Orthorhombic La2PbO5 from first principles

This crystal was modelled from La2SnO5 (Pbam) by replacing Sn by Pb.

Structure relaxed by HSE06 in our DFT code. Also run on that structure: G0W0@PBE (VASP). Relaxed separately: r2SCAN (our DFT code).

Computing times, on virtual CPUs of a shared AMD EPYC server
Method | k-points | One run
HSE06 (our DFT code) | 4×3×7 | 2.1 min on 4 CPUs
r2SCAN (our DFT code) | 4×3×7 | 71 s on 1 CPU
SCAN+rVV10 (VASP) | 4×3×7 | not given
HISS (our DFT code) | 3×2×5 | 71 s on 2 CPUs
G0W0@PBE (VASP) | 2×1×4 | not given
evGW0@r2SCAN (VASP) | 2×1×4 | not given
One run is the wall time to compute the 16-atom cell from scratch, at fixed geometry with those k-points, plus any analysis of its bands, orbitals and charges, which differs between methods. Semilocal runs correct the energies, forces and stresses of HISS (our DFT code) for a coarse k-mesh, and a single run's time leaves them out.

The G0W0@PBE gap is rough, as its basis and k-mesh aren't fully converged. Spin-orbit coupling is left out of the properties listed below, though the crystal holds Pb.

The crystal is orthorhombic (Pbam). Its primitive cell in extended XYZ format, in Å:
16
Lattice="6.5791 0 0 0 9.8811 0 0 0 3.4544" pbc="T T T"
O 0 4.941 1.727
O 3.29 0 1.727
O 1.119 0.816 0
O 5.46 9.065 0
O 4.409 4.125 0
O 2.17 5.756 0
O 1.036 7.97 1.727
O 5.543 1.911 1.727
O 4.326 6.852 1.727
O 2.254 3.029 1.727
Pb 0 0 1.727
Pb 3.29 4.941 1.727
La 0.299 3.287 0
La 6.28 6.594 0
La 3.589 1.653 0
La 2.99 8.228 0

Property | HSE06 | G0W0@PBE | r2SCAN
Band gap (eV) | 2.36 | 1.69 | 1.29
Formation energy (eV/atom) | −2.503 | n/a | −2.713
Volume per atom (Å³) | 14.04 | n/a | 14.19
Bulk modulus (GPa) | 146 | n/a | 145
Harmonic-mean electron mass (m_e) | n/a | n/a | 0.335
Shear modulus (GPa) | 63 | n/a | 62

In HSE06 the gap is indirect. The self-consistent evGW0@r2SCAN in the program VASP gives a band gap of 1.95 eV. The hybrid HISS in our DFT code disagrees on the band gap, giving 3.24 eV. Local-orbital PBEsol in the program CP2K disagrees on the band gap, giving 0.57 eV.

At 0 K, PBEsol in our DFT code finds no imaginary vibration at the zone centre.